Relaxed structures from a DFT study of C on F's site in MgF2 (P42/mnm)

They can include metastable forms and reference structures, such as a clean host or a free molecule. Learned potentials proposed many of the starting structures, and made any amorphous part.

A periodic cell (CF51Mg26, charge +3), relaxed in r2SCAN:
78
Lattice="9.2388 0 -3.0447 0 4.6194 -9.1341 4.6194 9.2388 0" pbc="T T T"
Mg 13.628 13.778 -12.077
F 10.165 8.212 -10.725
F 10.102 12.982 -10.68
F 8.303 5.536 -10.629
Mg 6.893 6.928 -10.626
F 8.34 10.054 -10.607
Mg 11.505 11.47 -10.631
F 5.974 10.803 -9.197
F 12.432 12.45 -9.168
Mg 9.247 4.588 -9.104
F 10.667 5.989 -9.133
F 5.92 6.055 -9.146
F 7.827 7.808 -9.13
Mg 9.27 9.145 -9.113
F 10.611 10.602 -9.125
F 7.924 12.448 -9.142
Mg 4.738 4.527 -9.031
F 3.327 7.839 -8.992
Mg 4.785 9.29 -9.033
F 0.937 3.797 -7.678
F 3.674 5.502 -7.66
F 8.281 5.502 -7.637
Mg 11.511 6.838 -7.561
Mg 6.928 6.931 -7.599
F 10.158 8.264 -7.583
F 3.724 10.135 -7.601
F 8.299 10.126 -7.649
F 12.949 10.197 -7.626
Mg 11.521 11.533 -7.612
Mg 6.959 11.583 -7.629
F 5.587 3.722 -7.533
F 5.609 8.388 -7.547
Mg 2.446 7 -7.45
F 7.822 3.135 -6.071
F 3.257 3.262 -6.144
Mg 9.058 4.627 -6.094
Mg 4.631 4.659 -6.08
F 5.964 6.087 -6.071
F 7.842 7.826 -6.072
Mg 9.193 9.238 -6.134
Mg 4.668 9.285 -6.063
F 10.633 10.58 -6.086
F 6.031 10.717 -6.088
F 10.618 5.872 -6.031
F 3.286 7.849 -5.944
Mg 2.404 2.398 -4.658
Mg 6.871 2.273 -4.568
F 5.568 3.731 -4.588
F 9.947 3.695 -4.558
Mg 11.432 6.873 -4.552
Mg 6.895 6.987 -4.566
F 10.149 8.302 -4.636
F 0.899 3.657 -4.493
F 3.711 5.498 -4.53
F 8.216 5.522 -4.525
F 5.552 8.447 -4.456
F 12.907 10.032 -4.533
F 8.285 10.133 -4.544
Mg 9.297 9.157 -3.157
F 3.299 3.215 -3.102
Mg 4.768 4.66 -3.1
F 10.605 5.897 -3.051
F 12.412 7.712 -3.07
Mg 4.348 9.188 -3.119
F 5.932 1.392 -3.005
F 7.774 3.151 -3.038
Mg 9.095 4.576 -3.016
F 5.971 6.168 -2.951
F 3.233 7.678 -2.959
F 7.885 7.82 -3.033
F 1.451 1.28 -2.693
F 3.202 0.727 -1.553
Mg 2.529 3.68 -1.469
F 5.524 3.766 -1.504
F 3.564 5.324 -1.484
Mg 7.108 6.868 -1.508
C 1.841 0.968 -1.359
F 5.871 8.729 -1.421

A periodic cell (CF51Mg26, charge -2, atomic moments summing to 0.4 μB), relaxed in r2SCAN:
78
Lattice="9.2388 0 -3.0447 0 4.6194 -9.1341 4.6194 9.2388 0" pbc="T T T"
Mg 6.924 6.9 -10.661
F 8.332 10.107 -10.691
F 7.988 5.296 -10.559
Mg 11.528 11.53 -10.633
F 10.129 12.941 -10.641
F 10.3 8.54 -10.499
Mg 9.25 4.644 -9.222
Mg 4.553 4.674 -9.135
F 5.936 6.094 -9.105
C 1.072 6.16 -9.147
F 7.867 7.816 -9.14
F 3.401 7.876 -9.132
Mg 4.661 9.26 -9.123
Mg 9.218 9.282 -9.12
F 6.078 10.59 -9.142
F 10.582 10.712 -9.085
F 7.853 12.426 -9.136
F 12.473 12.396 -9.087
F 10.627 6.024 -9.005
Mg 2.247 6.91 -7.664
F 5.548 3.745 -7.624
F 8.281 5.509 -7.646
Mg 6.921 6.928 -7.62
F 5.603 8.378 -7.573
F 10.173 8.386 -7.603
F 8.292 10.131 -7.597
F 12.917 10.105 -7.596
F 3.728 10.154 -7.583
Mg 6.905 11.546 -7.615
Mg 11.554 11.556 -7.595
F 5.398 12.737 -7.565
F 3.753 5.533 -7.55
F 3.233 3.213 -6.112
F 7.867 3.203 -6.079
Mg 4.635 4.619 -6.086
Mg 9.236 4.661 -6.149
F 6.045 6.014 -6.082
F 10.588 6.107 -6.142
F 3.272 7.808 -6.091
F 7.873 7.807 -6.092
Mg 4.627 9.228 -6.06
Mg 9.246 9.239 -6.089
F 6.049 10.603 -6.074
F 10.552 10.713 -6.118
F 10.317 3.934 -4.755
F 12.613 9.905 -4.698
Mg 2.323 2.328 -4.585
Mg 6.945 2.279 -4.568
F 0.913 3.727 -4.613
F 5.551 3.704 -4.589
F 3.724 5.503 -4.555
F 8.339 5.486 -4.568
Mg 6.962 6.895 -4.559
Mg 11.536 6.891 -4.587
Mg 2.339 6.955 -4.585
F 5.549 8.296 -4.56
F 10.141 8.318 -4.571
F 8.337 10.133 -4.589
F 1.401 1.383 -3.197
F 5.964 1.433 -3.063
F 3.27 3.185 -3.078
Mg 9.401 4.388 -3.062
F 6.052 5.963 -3.078
F 3.246 7.77 -3.077
F 7.849 7.827 -3.051
Mg 13.747 9.189 -3.058
F 7.796 3.225 -3.049
Mg 4.638 4.588 -3.042
F 10.621 5.997 -3.044
F 12.405 7.748 -3.048
Mg 4.651 9.238 -2.978
Mg 9.244 9.233 -3.048
F 3.748 0.912 -1.578
F 5.434 8.106 -1.585
Mg 2.246 2.296 -1.492
F 5.591 3.741 -1.529
F 3.73 5.522 -1.54
Mg 6.946 6.891 -1.543

A periodic cell (CF127Mg64, charge +5), relaxed in r2SCAN:
192
Lattice="-9.2388 -9.2388 0 9.2388 -9.2388 0 0 -9.2388 12.1788" pbc="T T T"
F -1.507 -15.271 0.017
Mg -4.561 -13.919 0.017
Mg -0.158 -13.892 0.023
F -1.439 -6.041 0.031
F -3.2 -3.326 0.036
Mg -4.5 -9.381 0.133
Mg -4.493 -4.716 0.085
Mg -0.047 -4.686 0.053
F 1.269 -3.192 0.147
Mg 8.777 -9.255 0.201
F 0.879 -14.884 1.433
F 0.881 -10.271 1.442
F -8.342 -10.002 1.365
F -5.575 -8.349 1.414
F -3.741 -14.801 1.521
F 3.738 -13.01 1.503
F -5.537 -12.907 1.452
F -0.863 -12.934 1.518
Mg -2.284 -11.574 1.549
Mg 2.335 -11.611 1.514
F 5.537 -10.219 1.493
F -0.907 -8.36 1.492
F 3.767 -8.324 1.466
Mg -2.302 -6.99 1.547
Mg 2.326 -6.949 1.49
F 0.902 -5.571 1.516
F -0.931 -3.745 1.542
F -0.869 -17.422 1.645
Mg -2.373 -16.154 1.591
Mg 2.446 -16.049 1.649
Mg 6.905 -11.629 1.565
Mg -6.958 -11.516 1.599
F -3.727 -10.223 1.621
F -3.739 -5.638 1.583
F 1.492 -17.092 3.025
Mg -4.632 -13.847 3.025
F -3.188 -12.497 3.033
F 1.435 -12.543 2.986
F -6.068 -10.585 3.049
F -1.385 -10.642 3.036
F 3.205 -10.647 2.992
F 7.876 -10.61 2.977
Mg 0.019 -9.267 2.999
Mg 4.62 -9.271 2.999
F -3.233 -7.886 3.032
F 1.433 -7.897 2.984
F -1.411 -6.032 3.026
F 3.209 -6.003 2.993
Mg 0.007 -4.649 3.048
Mg 0.053 -18.449 3.117
F -3.207 -17.138 3.052
F -1.426 -15.242 3.051
F 3.254 -15.224 3.142
Mg 0.001 -13.899 3.056
Mg 4.651 -13.853 3.103
F 6.04 -12.491 3.068
F -7.85 -12.445 3.056
Mg -4.626 -9.255 3.117
F -3.712 -14.808 4.52
F 0.908 -14.839 4.546
F -5.502 -12.912 4.532
F 8.38 -12.917 4.55
Mg 2.306 -11.555 4.497
Mg 6.961 -11.547 4.549
F 0.92 -10.17 4.527
F 5.502 -10.202 4.529
F -0.864 -8.305 4.523
F 3.715 -8.334 4.51
Mg -2.311 -6.937 4.534
Mg 2.318 -6.945 4.481
F 0.925 -19.411 4.589
F -0.871 -17.565 4.602
F 3.727 -17.576 4.607
Mg -2.317 -16.205 4.566
Mg 2.327 -16.196 4.633
F 5.503 -14.797 4.599
F -0.877 -12.951 4.557
F 3.722 -12.898 4.58
Mg -6.921 -11.563 4.591
Mg -2.27 -11.552 4.552
F -3.703 -10.189 4.592
F 0.907 -5.578 4.561
F -5.976 -15.213 5.969
F 7.794 -15.166 6.032
Mg 0.014 -13.915 6.049
Mg -4.572 -13.848 6.001
F 1.364 -12.499 5.976
Mg 4.582 -9.259 5.981
Mg 0.063 -9.214 6.008
Mg 0.016 -4.635 6.043
F -1.403 -19.878 6.083
F 3.226 -19.89 6.121
Mg 0.026 -18.517 6.117
F -3.203 -17.142 6.131
F 1.442 -17.138 6.147
F -1.384 -15.262 6.051
F 3.197 -15.233 6.133
Mg 4.577 -13.828 6.079
F -7.791 -12.535 6.116
F -3.163 -12.51 6.053
F 6.05 -12.52 6.063
F -1.379 -10.601 6.137
F 3.078 -10.571 6.139
Mg -4.594 -9.271 6.106
F -3.198 -7.87 6.071
F 1.538 -7.873 6.116
F -3.784 -19.553 7.439
F -0.833 -8.079 7.378
Mg -2.284 -20.855 7.543
Mg 6.875 -16.067 7.48
Mg -6.773 -16.03 7.469
F -3.693 -14.842 7.524
Mg 2.077 -11.609 7.47
F -0.848 -22.176 7.601
Mg 2.346 -20.85 7.589
F -0.875 -17.569 7.618
Mg 2.338 -16.194 7.636
Mg -2.201 -16.13 7.559
F 5.459 -14.779 7.597
F 0.953 -14.746 7.635
F -5.489 -13.015 7.608
F -0.807 -12.936 7.61
Mg -2.297 -11.662 7.553
F -3.664 -10.226 7.627
F 0.869 -19.521 7.68
F 3.812 -17.559 7.667
F -5.425 -17.525 7.718
F -8.348 -14.87 7.664
F 3.649 -12.828 7.678
F 0.746 -10.098 7.746
Mg -4.116 -18.46 8.878
Mg -0.925 -9.095 8.903
Mg -4.479 -13.951 9.037
Mg -0.147 -23.149 9.091
F -3.2 -21.728 9.108
F 3.209 -19.926 9.109
F -1.586 -19.77 9.105
Mg 4.648 -18.567 9.122
Mg -0.01 -18.481 9.128
F 6.4 -17.391 9.1
F -3.112 -16.962 9.133
F 7.733 -15.295 9.105
F -6.071 -15.206 9.15
F -1.371 -15.214 9.132
F 3.211 -15.239 9.147
Mg 0.034 -13.867 9.141
Mg 4.63 -13.891 9.094
F -3.176 -12.576 9.087
F -7.702 -17.421 9.221
F 1.438 -17.128 9.155
F 1.459 -12.271 9.231
F -1.458 -10.813 9.197
F 1.559 -22.026 9.32
F -6.331 -19.166 9.357
C -7.055 -18.24 10.03
F 0.625 -24.202 10.649
Mg 2.345 -23.523 10.649
F 3.781 -22.253 10.649
F -0.913 -22.171 10.628
Mg -2.333 -20.801 10.636
Mg 2.324 -20.662 10.643
F 0.823 -19.479 10.636
F 5.509 -19.514 10.649
F -3.921 -19.327 10.565
F 3.819 -17.577 10.624
F 5.496 -14.871 10.623
F 3.864 -12.976 10.639
F -0.887 -17.556 10.651
F 8.464 -17.593 10.694
Mg 2.343 -16.199 10.652
Mg 6.899 -16.175 10.677
Mg -2.227 -16.14 10.673
F -3.723 -14.827 10.653
F 0.997 -14.682 10.68
F -0.88 -12.99 10.675
Mg -2.39 -11.736 10.664
F -6.24 -17.543 10.803
F 1.295 -9.699 10.751
Mg 2.34 -12.013 10.888
F 1.551 -22.013 11.969
F 3.145 -24.449 12.147
F -6.047 -19.925 12.083
F -1.512 -19.834 12.143
F -3.272 -17.124 12.114
F 1.431 -17.129 12.14
F 3.224 -15.246 12.148
F -1.467 -10.766 12.127
F -3.202 -21.713 12.16
F 3.204 -19.917 12.174
Mg -0.013 -18.495 12.168
Mg 4.64 -18.531 12.174
F 6.179 -17.247 12.173

A periodic cell (CF127Mg64, charge +5), relaxed in r2SCAN:
192
Lattice="-9.2388 -9.2388 0 9.2388 -9.2388 0 0 -9.2388 12.1788" pbc="T T T"
F -3.171 -12.372 0.016
Mg -4.607 -11.12 0.032
F 3.28 -10.636 0.032
F -6.328 -10.475 0.043
F -1.454 -10.531 0.024
Mg 0.003 -9.176 0.047
Mg 4.657 -9.194 0.032
F 1.385 -7.803 0.026
F -1.514 -6.117 0.023
F 3.163 -5.942 0.023
Mg 4.638 -4.734 0.01
Mg -0.045 -4.648 0.013
F 1.345 -3.229 0.006
F 7.763 -10.636 0.068
F 6.121 -7.824 0.067
F -7.074 -7.979 0.425
F -4.887 -7.96 0.461
F 0.846 -14.529 1.447
F 3.636 -13.059 1.443
F -5.392 -12.641 1.351
F -3.792 -5.648 1.442
F -0.372 -17.172 1.46
Mg -2.26 -16.048 1.519
F -3.7 -14.699 1.55
F -0.917 -12.829 1.531
Mg 2.319 -11.504 1.545
F -3.8 -10.21 1.536
F 5.525 -10.156 1.524
F -8.473 -10.138 1.542
F 0.885 -10.118 1.537
F -0.976 -8.303 1.546
F 3.746 -8.261 1.522
Mg 2.301 -6.907 1.544
F 0.844 -5.543 1.538
F -0.964 -3.753 1.531
Mg 6.85 -11.605 1.55
Mg -7.114 -11.541 1.565
Mg -2.191 -11.427 1.631
Mg -2.212 -6.818 1.702
Mg 1.355 -16.149 2.064
F 3.044 -15.481 2.877
F -3.084 -17.085 2.97
F -1.308 -15.205 3.017
Mg 4.496 -13.961 3.027
F 5.948 -12.566 3.015
F 1.401 -12.393 3.044
F 7.771 -10.68 3.019
F -6.081 -10.554 2.999
F 3.246 -10.619 3.033
Mg 4.648 -9.206 3.025
F -3.271 -7.854 2.989
F 3.213 -5.897 3.004
Mg -4.574 -13.802 3.075
Mg -0.045 -13.67 3.086
F -7.824 -12.473 3.076
F -3.186 -12.398 3.06
F -1.397 -10.564 3.144
Mg 0.033 -9.193 3.098
F 1.413 -7.796 3.052
Mg 0.003 -4.611 3.086
Mg -0.039 -18.67 3.203
Mg -4.522 -9.353 3.188
F -1.421 -5.962 3.18
F 1.443 -17.408 3.382
F 0.949 -14.823 4.42
Mg -2.272 -16.161 4.543
F 5.422 -14.852 4.539
F -3.673 -14.75 4.548
F 3.643 -13.015 4.525
F 5.534 -10.164 4.514
F 3.765 -8.266 4.53
F -0.904 -17.6 4.574
F 3.792 -17.588 4.604
F -5.488 -12.906 4.567
F -0.904 -12.926 4.631
F 8.348 -12.921 4.584
Mg -6.908 -11.567 4.616
Mg 6.876 -11.603 4.551
Mg 2.33 -11.511 4.571
F 0.929 -10.117 4.59
F -0.927 -8.288 4.579
Mg 2.345 -6.889 4.554
F 0.94 -5.5 4.594
F 0.86 -19.539 4.683
Mg 2.385 -16.232 4.703
Mg -2.289 -11.55 4.662
F -3.689 -10.193 4.671
Mg -2.332 -6.92 4.654
F -3.186 -17.094 6.046
F -1.317 -15.286 6.033
Mg 4.655 -9.25 6.017
F -1.429 -19.87 6.055
Mg -0.006 -18.491 6.136
F 6.004 -17.075 6.125
F -6.011 -15.247 6.118
F 3.213 -15.246 6.149
Mg -4.613 -13.859 6.081
Mg 0.055 -13.873 6.092
Mg -9.209 -13.843 6.087
Mg 4.584 -13.843 6.088
F 1.433 -12.465 6.078
F 5.995 -12.486 6.066
F -5.978 -10.649 6.113
F -1.387 -10.603 6.121
F 3.25 -10.628 6.077
Mg -0.001 -9.206 6.102
F 1.403 -7.808 6.055
Mg 4.645 -18.482 6.181
F 1.415 -17.102 6.17
F 7.857 -15.228 6.156
F -7.757 -12.508 6.166
F -3.248 -12.437 6.169
Mg -2.316 -20.778 7.543
Mg -2.26 -16.194 7.515
F -3.584 -14.767 7.496
F -0.918 -22.146 7.556
Mg 2.348 -20.714 7.619
F -3.678 -19.414 7.556
F -5.451 -17.644 7.59
F -0.901 -17.562 7.64
Mg -6.864 -16.336 7.577
Mg 6.878 -16.177 7.63
F 0.933 -14.759 7.624
F 5.509 -14.744 7.62
F -0.876 -12.916 7.6
F 3.729 -12.877 7.645
Mg -2.245 -11.491 7.639
Mg 2.307 -11.501 7.592
F 0.921 -10.113 7.624
F -0.939 -8.292 7.607
F 0.918 -19.397 7.657
F 3.712 -17.554 7.675
Mg 2.326 -16.145 7.683
F -3.702 -10.15 7.688
F -5.605 -13.06 7.826
F -8.173 -14.624 7.881
Mg -4.53 -18.568 9.039
F -7.85 -17.026 9.037
F -5.7 -15.371 8.975
F -1.413 -15.192 9.022
Mg -0.341 -23.009 9.135
F -1.406 -19.803 9.073
Mg 0.022 -18.435 9.136
F 7.739 -15.237 9.148
Mg -4.27 -13.96 9.068
Mg 0.019 -13.822 9.106
Mg 4.639 -13.802 9.116
F 1.419 -12.45 9.132
Mg 0.019 -9.116 9.117
F 1.379 -21.654 9.211
F -3.178 -21.645 9.158
F 3.239 -19.88 9.183
Mg 4.633 -18.451 9.184
F -3.24 -17.069 9.205
F 1.403 -17.053 9.182
F 6.016 -17.07 9.184
F 3.197 -15.152 9.219
F -3.15 -12.441 9.173
F -1.354 -10.573 9.178
F 3.192 -10.561 9.217
Mg 2.255 -23.358 9.411
Mg -2.141 -16.077 10.513
F 0.84 -23.798 10.598
F 3.58 -22.424 10.578
Mg -2.227 -20.626 10.596
Mg 2.131 -11.504 10.634
F -0.963 -22.04 10.666
Mg 2.301 -20.596 10.718
F -3.809 -19.402 10.717
F 5.543 -19.363 10.691
F 0.863 -19.325 10.686
F -0.964 -17.563 10.685
F 3.719 -17.531 10.71
F 8.376 -17.465 10.737
Mg 6.906 -16.152 10.673
Mg 2.294 -16.146 10.687
F -3.67 -14.847 10.738
F 0.822 -14.797 10.668
F 5.502 -14.725 10.654
F -0.929 -12.958 10.672
Mg -2.269 -11.482 10.651
F 0.848 -10.057 10.703
F -5.929 -17.393 10.751
F 3.849 -12.627 10.87
F -6.014 -15.505 11.844
C -5.939 -16.84 11.93
Mg -0.069 -22.915 12.147
F 1.405 -21.604 12.143
F -3.216 -12.434 12.129
F -1.434 -24.352 12.152
Mg 9.081 -18.548 12.174
Mg -4.523 -13.766 12.176

A periodic cell (CF51Mg26, charge +5), relaxed in r2SCAN:
78
Lattice="9.2388 0 -3.0447 0 4.6194 -9.1341 4.6194 9.2388 0" pbc="T T T"
F 10.466 13.067 -10.937
F 8.193 5.492 -10.659
F 10.188 8.423 -10.736
Mg 11.627 11.345 -10.679
Mg 7.071 7.19 -10.637
F 8.359 10.049 -10.608
Mg 5.2 4.754 -9.41
F 1.378 5.157 -9.422
F 10.599 6.116 -9.259
F 10.579 10.758 -9.175
F 12.486 12.475 -9.237
F 7.431 12.73 -9.203
Mg 9.131 4.771 -9.053
F 6.016 6.38 -9.133
F 3.264 7.579 -9.095
F 8.041 7.823 -9.088
Mg 4.625 9.158 -9.145
Mg 9.399 9.204 -9.118
F 5.961 10.752 -9.142
C 2.074 4.426 -8.576
F 2.975 5.207 -7.933
F 5.433 3.843 -7.772
F 1.25 3.828 -7.725
F 12.802 10.095 -7.674
Mg 11.543 11.591 -7.662
F 8.231 5.537 -7.565
Mg 7.036 7.06 -7.552
F 10.385 8.346 -7.627
F 5.823 8.672 -7.574
F 3.587 9.82 -7.598
F 8.495 10.007 -7.62
Mg 2.359 7.296 -7.427
Mg 6.88 10.823 -7.427
F 3.207 3.051 -6.296
F 7.897 3.222 -6.188
F 5.874 6.103 -6.202
Mg 9.235 4.643 -6.093
F 10.591 6.056 -6.088
Mg 9.446 9.193 -6.079
F 10.629 10.762 -6.099
Mg 4.695 4.452 -6.05
F 3.466 7.64 -5.989
F 7.971 7.825 -6.004
Mg 4.62 9.192 -6.013
F 5.763 10.758 -5.953
Mg 6.999 2.451 -4.651
F 3.593 5.308 -4.671
F 8.279 10.093 -4.673
Mg 2.282 2.359 -4.593
F 10.22 3.701 -4.575
F 0.96 3.837 -4.619
F 8.246 5.504 -4.562
Mg 11.591 6.752 -4.595
Mg 6.86 6.932 -4.626
F 12.847 10.089 -4.578
F 5.622 3.76 -4.548
Mg 2.383 6.832 -4.512
F 5.586 8.434 -4.502
F 10.429 8.484 -4.413
F 5.789 6.092 -3.181
F 3.367 3.079 -3.135
F 7.953 3.202 -3.099
Mg 4.576 4.581 -3.103
Mg 9.256 4.655 -3.114
F 10.598 6.047 -3.066
F 12.651 7.541 -3.058
Mg 9.008 9.215 -3.133
Mg 11.971 9.282 -3.072
Mg 4.489 9.351 -3.125
F 1.402 1.375 -2.975
F 6.059 1.48 -3.014
F 3.374 7.72 -2.956
F 7.728 7.749 -2.89
Mg 2.419 2.4 -1.653
Mg 6.848 6.453 -1.697
F 5.715 3.952 -1.552
F 3.779 0.82 -1.451
F 3.608 5.272 -1.517

A periodic cell (CF127Mg64, charge +5), relaxed in r2SCAN:
192
Lattice="-9.2388 -9.2388 0 9.2388 -9.2388 0 0 -9.2388 12.1788" pbc="T T T"
F 5.964 -12.472 0.015
F 3.288 -10.749 0.009
Mg 4.461 -9.237 0.005
F -3.22 -7.67 0.004
F 1.375 -7.738 0.016
F -1.313 -6.061 0.019
Mg -4.634 -4.657 0.002
F -6.096 -6.24 0.069
C -7.16 -9.407 0.574
F -6.285 -8.622 1.234
F 5.823 -10 1.325
F -5.394 -13.046 1.446
F -3.905 -10.089 1.414
F -7.989 -10.03 1.402
F -0.98 -17.638 1.476
F 0.776 -14.68 1.504
F 3.561 -13.161 1.534
F -0.977 -12.942 1.503
Mg 2.277 -11.572 1.515
Mg -2.321 -11.541 1.503
F 0.922 -10.123 1.487
F -0.966 -8.351 1.491
F 3.718 -8.358 1.537
Mg -2.296 -6.912 1.548
Mg 2.359 -6.903 1.524
F -3.7 -5.507 1.533
F 1.175 -5.197 1.543
F -0.902 -3.826 1.541
Mg -2.242 -16.051 1.601
F -3.609 -14.74 1.554
Mg 6.956 -11.706 1.55
Mg -7.046 -12.343 1.743
Mg 2.279 -15.671 1.76
F 1.343 -16.99 2.915
F -6.082 -10.817 2.871
F -3.18 -17.058 3.03
F -3.263 -12.379 3.027
F 1.363 -12.437 3.023
F 5.974 -12.399 3.04
F 3.319 -10.697 2.96
F 7.923 -10.669 2.971
F -1.45 -10.616 3.007
Mg -0.011 -9.221 3.005
Mg 4.656 -9.223 3.049
F -3.359 -7.895 2.966
F 1.352 -7.75 2.982
F -1.408 -6.093 3.046
F 3.273 -6.005 3.025
F -1.34 -15.279 3.113
Mg -4.538 -13.876 3.086
Mg -0.067 -13.777 3.079
Mg 4.662 -13.836 3.098
Mg -0.094 -4.692 3.147
Mg -0.157 -18.331 3.163
F 3.377 -15.354 3.2
Mg -4.559 -9.47 3.17
F -8.079 -12.407 3.259
F 0.938 -19.264 4.511
F 3.623 -17.729 4.497
F 0.956 -14.77 4.505
F -5.578 -12.94 4.509
Mg 2.313 -11.536 4.524
F 0.932 -10.121 4.491
F 5.58 -10.116 4.527
F -0.973 -8.365 4.511
F 3.691 -8.351 4.52
Mg 2.316 -6.929 4.54
Mg -2.343 -16.148 4.636
F -3.677 -14.733 4.587
F 5.57 -14.735 4.576
F -0.943 -12.966 4.587
F 3.677 -12.963 4.558
F 8.226 -13.008 4.597
Mg -2.283 -11.563 4.59
Mg -6.97 -11.507 4.645
Mg 6.93 -11.544 4.592
Mg -2.361 -6.969 4.562
F 0.921 -5.528 4.577
F -0.972 -17.547 4.671
Mg 2.314 -16.222 4.657
F -3.686 -10.201 4.665
F 1.358 -12.432 6.038
F 3.209 -10.638 6.048
Mg 4.608 -9.252 6.05
Mg -0.01 -9.242 6.006
F 1.374 -7.844 6.038
F -1.394 -6.055 6.046
F 1.358 -21.663 6.122
F -1.363 -19.897 6.079
Mg 4.606 -18.497 6.145
F -3.279 -17.073 6.109
F 1.39 -17.088 6.128
F 5.938 -17.069 6.059
F -5.997 -15.282 6.054
F -1.38 -15.29 6.121
F 3.256 -15.304 6.112
Mg 0.009 -13.888 6.074
Mg 9.228 -13.872 6.104
Mg -4.638 -13.846 6.092
Mg 4.594 -13.834 6.091
F -3.248 -12.445 6.089
F 5.969 -12.418 6.086
F -6.008 -10.653 6.119
F -1.36 -10.668 6.091
Mg 0.003 -18.487 6.155
Mg -6.939 -16.198 7.527
Mg 6.895 -16.146 7.539
Mg 2.251 -11.508 7.523
F -0.988 -8.319 7.496
F -0.918 -22.219 7.613
Mg -2.296 -20.794 7.59
Mg 2.319 -20.786 7.647
F -3.742 -19.412 7.584
F -5.609 -17.64 7.594
F -0.947 -17.603 7.646
Mg -2.343 -16.206 7.616
Mg 2.32 -16.18 7.643
F -8.301 -14.799 7.611
F -3.687 -14.755 7.611
F 0.948 -14.769 7.588
F 5.538 -14.753 7.575
F -5.552 -12.959 7.608
F -0.96 -13.003 7.591
Mg -2.296 -11.567 7.589
F 0.886 -10.078 7.614
F 0.961 -19.36 7.657
F 3.691 -17.604 7.651
F 3.653 -12.923 7.665
F -3.648 -10.125 7.658
Mg -4.676 -18.525 9.042
F -5.959 -15.305 9.022
F 1.226 -12.433 8.991
Mg -0.154 -9.121 8.989
Mg 0.04 -23.109 9.094
F -3.205 -21.729 9.095
F -1.363 -19.906 9.12
Mg 4.656 -18.47 9.133
F 6.043 -17.056 9.138
F -1.377 -15.318 9.115
F 7.926 -15.307 9.058
Mg -4.619 -13.853 9.094
Mg -0.038 -13.939 9.054
Mg 4.676 -13.89 9.079
F -3.265 -12.426 9.126
F 1.406 -21.708 9.152
F 3.323 -19.935 9.208
Mg 0.003 -18.475 9.152
F -7.847 -17.146 9.223
F -3.285 -17.096 9.197
F 1.367 -17.025 9.18
F 3.269 -15.267 9.151
F -1.31 -10.694 9.214
F 3.039 -10.667 9.284
Mg 2.296 -12.042 10.442
F -3.741 -19.539 10.475
Mg -6.804 -16.079 10.507
F -0.91 -22.248 10.613
Mg -2.256 -20.856 10.581
Mg -2.266 -16.113 10.625
Mg 6.996 -16.053 10.557
F 5.616 -14.754 10.606
F -0.922 -13.078 10.632
Mg -2.302 -11.73 10.624
F 0.942 -24.082 10.703
F 3.634 -22.32 10.678
Mg 2.299 -20.819 10.656
F 0.942 -19.365 10.685
F 8.241 -17.657 10.662
F -5.487 -17.624 10.747
F -0.954 -17.582 10.669
F 3.713 -17.61 10.65
Mg 2.34 -16.158 10.651
F -3.705 -14.751 10.658
F 1.071 -14.602 10.651
F 3.815 -13.029 10.701
F 5.815 -19.253 10.854
Mg -4.121 -18.471 11.92
F -7.861 -17.917 11.909
Mg -0.049 -23.043 12.143
F -3.209 -21.676 12.145
F -1.522 -19.799 12.141
F -6.411 -19.563 12.116
F 1.4 -12.324 12.139
F -1.364 -24.531 12.165
Mg -4.46 -23.201 12.16
F 1.359 -21.692 12.171
Mg 0.004 -18.452 12.168
Mg 7.317 -18.458 12.163
F 6.055 -17.019 12.174
F 3.331 -15.31 12.174
Mg -0.002 -13.899 12.159
F -1.237 -10.937 12.172

A periodic cell (CF51Mg26, charge +4, atomic moments summing to 0.7 μB), relaxed in r2SCAN:
78
Lattice="9.2388 0 -3.0447 0 4.6194 -9.1341 4.6194 9.2388 0" pbc="T T T"
F 10.074 12.84 -10.775
Mg 6.838 6.859 -10.675
F 9.892 8.081 -10.681
Mg 11.617 8.743 -10.677
Mg 11.426 11.517 -10.678
F 8.363 5.369 -10.647
F 8.285 10.124 -10.618
Mg 4.708 4.497 -9.28
F 10.742 10.253 -9.307
Mg 4.78 9.253 -9.206
F 12.262 12.34 -9.153
F 6.018 5.897 -9.107
F 7.73 7.732 -9.149
F 3.185 7.896 -9.14
Mg 9.099 9.07 -9.131
F 6.036 10.734 -9.079
F 7.878 12.468 -9.117
Mg 8.795 4.546 -8.935
F 1.384 4.309 -7.774
F 5.442 3.654 -7.654
F 10.154 8.153 -7.668
F 3.208 5.568 -7.598
Mg 6.87 6.931 -7.574
F 5.521 8.343 -7.634
F 8.463 10.044 -7.611
F 3.727 10.105 -7.625
F 13.01 10.138 -7.634
Mg 7.178 11.391 -7.634
Mg 11.503 11.386 -7.589
C 1.894 5.532 -7.482
F 8.295 5.594 -7.494
F 1.488 5.854 -6.254
F 7.751 3.239 -6.159
F 3.215 3.31 -6.178
F 10.728 5.93 -6.158
F 6.04 10.745 -6.195
Mg 9.254 4.57 -6.062
F 5.956 5.999 -6.112
F 7.773 7.849 -6.086
F 3.218 7.941 -6.103
Mg 9.281 9.089 -6.075
F 10.642 10.525 -6.091
Mg 4.785 4.481 -5.988
Mg 4.792 9.258 -6.045
F 8.384 1.044 -4.677
F 0.819 3.719 -4.691
F 3.759 5.562 -4.658
Mg 6.885 2.277 -4.606
Mg 2.323 2.352 -4.631
F 8.343 5.524 -4.573
Mg 11.487 6.764 -4.574
Mg 6.931 6.91 -4.563
F 8.349 10.174 -4.644
F 10.102 3.603 -4.519
F 5.544 3.65 -4.48
Mg 2.521 7.056 -4.456
F 10.1 8.158 -4.536
F 5.542 8.307 -4.542
F 3.21 3.337 -3.177
Mg 13.382 9.174 -3.236
F 6.107 1.209 -3.066
F 1.49 1.448 -3.067
Mg 9.023 4.54 -3.056
Mg 4.632 4.671 -3.057
Mg 9.161 9.234 -3.121
Mg 4.728 9.288 -3.054
F 7.754 3.109 -3.043
F 6.014 6.041 -3.015
F 12.361 7.655 -3.03
F 7.769 7.876 -3.035
F 10.729 5.633 -2.89
F 3.287 7.877 -2.887
Mg 2.461 2.468 -1.661
F 5.489 3.638 -1.567
F 3.704 0.943 -1.48
F 3.734 5.496 -1.501
Mg 6.909 6.985 -1.521
F 5.534 8.487 -1.355
